Hexagonal YTeF from first principles

YTeF was built from YSF (P63/mmc) by replacing S by Te.

How was it computed?
HSE06: hybrid DFT (VASP), gave the structure
r2SCAN: meta-GGA DFT (VASP), relaxed for itself
SevenNet-0: machine-learned potential, relaxed for itself

Computing times, on virtual CPUs of a shared Intel Xeon server
Method | k-points | One run
HSE06 (VASP) | 4×4×1 | not given
r2SCAN (VASP) | 8×8×2 | not given
TASK (GPAW) | 8×8×2 | 5.6 min on 4 CPUs
r2SCANh (VASP) | 4×4×1 | not given
SevenNet-0 | n/a | under 1 s on 1 CPU
One run is the wall time to compute the 12-atom cell from scratch, at fixed geometry with those k-points, plus any analysis of its bands, orbitals and charges, which differs between methods. Semilocal runs correct the energies, forces and stresses of HSE06 (VASP) for a coarse k-mesh, and a single run's time leaves them out.

Spin-orbit coupling is left out of the properties listed below, though the crystal holds Te. The HSE06 k-mesh is coarse, which can put its gap about 0.05 eV off.

What does the calculation predict?
Band gap (eV): HSE06 gives 1.17, r2SCAN gives 0.86
Formation energy (eV/atom): HSE06 gives −2.781, r2SCAN gives −2.858, SevenNet-0 gives −2.519
Volume per atom (Å³): HSE06 gives 24.48, r2SCAN gives 24.55, SevenNet-0 gives 24.86
Harmonic-mean electron mass (m_e): r2SCAN gives 0.452
Harmonic-mean hole mass (m_e): r2SCAN gives 0.32

In HSE06 the gap is indirect; the valence edge is mainly Te p; the conduction edge is mainly Y d. Local-orbital LDA in the program SIESTA disagrees on the band gap, giving 0.19 eV. PBEsol in the program VASP disagrees on the band gap, giving 0.31 eV. MS2 in the program VASP has no result, as it failed a test of convergence.

What is known of its stability?
At 0 K, SevenNet-0 finds it unstable, with imaginary vibration at the zone centre (down to 64i cm⁻¹).

Where are the atoms?
The crystal is hexagonal (P63/mmc). Its primitive cell in fractional coordinates:
a, b, c = 4.157, 4.157, 19.627 Å; α, β, γ = 90°, 90°, 120°
F 0 0 0.25
F 0 0 0.75
F 0.3333 0.6667 0.75
F 0.6667 0.3333 0.25
Te 0.3333 0.6667 0.093
Te 0.6667 0.3333 0.907
Te 0.6667 0.3333 0.593
Te 0.3333 0.6667 0.407
Y 0 0 0
Y 0 0 0.5
Y 0.3333 0.6667 0.25
Y 0.6667 0.3333 0.75